Relaxed structures: Rb3RhH6

In Rb3RhH6, one Rb atom in 12 (6-fold site) was replaced by Sr, Cs or Ba. All runs used one cell of 40 atoms, in which the atoms and the lattice relaxed.

Rb3RhH6 (Fm-3m), relaxed in TM (VASP):
{"group": "Fm-3m", "cell": {"a": 8.608}, "sites": [["H", "24e", 0, 0, 0.3055], ["Rb", "4a", 0, 0, 0], ["Rb", "8c", 0.25, 0.25, 0.25], ["Rh", "4b", 0, 0, 0.5]]}

Sr substituting for Rb (6-fold site) in Rb3RhH6 (Fm-3m), 1 in 12, spin-polarized, relaxed in r2SCAN (our DFT code):
{"group": "Pm-3m", "cell": {"a": 8.649}, "sites": [["H", "6e", 0, 0, 0.3007], ["H", "6f", 0.3079, 0.5, 0.5], ["H", "12h", 0, 0.1928, 0.5], ["Rb", "3c", 0, 0.5, 0.5], ["Rb", "8g", 0.253, 0.253, 0.253], ["Rh", "1b", 0.5, 0.5, 0.5], ["Rh", "3d", 0, 0, 0.5], ["Sr", "1a", 0, 0, 0]]}

Sr substituting for Rb (6-fold site) in Rb3RhH6 (Fm-3m), 1 in 12, spin-polarized, relaxed in PBEsol (our DFT code):
{"group": "Pm-3m", "cell": {"a": 8.573}, "sites": [["H", "6e", 0, 0, 0.3003], ["H", "6f", 0.3064, 0.5, 0.5], ["H", "12h", 0, 0.1941, 0.5], ["Rb", "3c", 0, 0.5, 0.5], ["Rb", "8g", 0.2528, 0.2528, 0.2528], ["Rh", "1b", 0.5, 0.5, 0.5], ["Rh", "3d", 0, 0, 0.5], ["Sr", "1a", 0, 0, 0]]}

Sr substituting for Rb (6-fold site) in Rb3RhH6 (Fm-3m), 1 in 12, spin-polarized, relaxed in TM (VASP):
{"group": "Pm-3m", "cell": {"a": 8.561}, "sites": [["H", "6e", 0, 0, 0.2976], ["H", "6f", 0.3049, 0.5, 0.5], ["H", "12h", 0, 0.1961, 0.5], ["Rb", "3c", 0, 0.5, 0.5], ["Rb", "8g", 0.2532, 0.2532, 0.2532], ["Rh", "1b", 0.5, 0.5, 0.5], ["Rh", "3d", 0, 0, 0.5], ["Sr", "1a", 0, 0, 0]]}

Cs substituting for Rb (6-fold site) in Rb3RhH6 (Fm-3m), 1 in 12, relaxed in r2SCAN (our DFT code):
{"group": "Pm-3m", "cell": {"a": 8.747}, "sites": [["Cs", "1a", 0, 0, 0], ["H", "6e", 0, 0, 0.3111], ["H", "6f", 0.3094, 0.5, 0.5], ["H", "12h", 0, 0.1907, 0.5], ["Rb", "3c", 0, 0.5, 0.5], ["Rb", "8g", 0.2504, 0.2504, 0.2504], ["Rh", "1b", 0.5, 0.5, 0.5], ["Rh", "3d", 0, 0, 0.5]]}

Cs substituting for Rb (6-fold site) in Rb3RhH6 (Fm-3m), 1 in 12, relaxed in PBEsol (our DFT code):
{"group": "Pm-3m", "cell": {"a": 8.664}, "sites": [["Cs", "1a", 0, 0, 0], ["H", "6e", 0, 0, 0.3094], ["H", "6f", 0.3079, 0.5, 0.5], ["H", "12h", 0, 0.1922, 0.5], ["Rb", "3c", 0, 0.5, 0.5], ["Rb", "8g", 0.2504, 0.2504, 0.2504], ["Rh", "1b", 0.5, 0.5, 0.5], ["Rh", "3d", 0, 0, 0.5]]}

Cs substituting for Rb (6-fold site) in Rb3RhH6 (Fm-3m), 1 in 12, relaxed in HSE06 (our DFT code):
{"group": "Pm-3m", "cell": {"a": 8.775}, "sites": [["Cs", "1a", 0, 0, 0], ["H", "6e", 0, 0, 0.3116], ["H", "6f", 0.3101, 0.5, 0.5], ["H", "12h", 0, 0.19, 0.5], ["Rb", "3c", 0, 0.5, 0.5], ["Rb", "8g", 0.2505, 0.2505, 0.2505], ["Rh", "1b", 0.5, 0.5, 0.5], ["Rh", "3d", 0, 0, 0.5]]}

Ba substituting for Rb (6-fold site) in Rb3RhH6 (Fm-3m), 1 in 12, spin-polarized, relaxed in r2SCAN (our DFT code):
{"group": "Pm-3m", "cell": {"a": 8.693}, "sites": [["Ba", "1a", 0, 0, 0], ["H", "6e", 0, 0, 0.3037], ["H", "6f", 0.3085, 0.5, 0.5], ["H", "12h", 0, 0.1922, 0.5], ["Rb", "3c", 0, 0.5, 0.5], ["Rb", "8g", 0.2532, 0.2532, 0.2532], ["Rh", "1b", 0.5, 0.5, 0.5], ["Rh", "3d", 0, 0, 0.5]]}

Ba substituting for Rb (6-fold site) in Rb3RhH6 (Fm-3m), 1 in 12, spin-polarized, relaxed in PBEsol (our DFT code) (doubtful):
{"group": "Pm-3m", "cell": {"a": 8.621}, "sites": [["Ba", "1a", 0, 0, 0], ["H", "6e", 0, 0, 0.3033], ["H", "6f", 0.3071, 0.5, 0.5], ["H", "12h", 0, 0.1935, 0.5], ["Rb", "3c", 0, 0.5, 0.5], ["Rb", "8g", 0.2541, 0.2541, 0.2541], ["Rh", "1b", 0.5, 0.5, 0.5], ["Rh", "3d", 0, 0, 0.5]]}

Ba substituting for Rb (6-fold site) in Rb3RhH6 (Fm-3m), 1 in 12, spin-polarized, relaxed in TM (VASP) (doubtful):
{"group": "Pm-3m", "cell": {"a": 8.618}, "sites": [["Ba", "1a", 0, 0, 0], ["H", "6e", 0, 0, 0.3009], ["H", "6f", 0.3057, 0.5, 0.5], ["H", "12h", 0, 0.195, 0.5], ["Rb", "3c", 0, 0.5, 0.5], ["Rb", "8g", 0.2542, 0.2542, 0.2542], ["Rh", "1b", 0.5, 0.5, 0.5], ["Rh", "3d", 0, 0, 0.5]]}
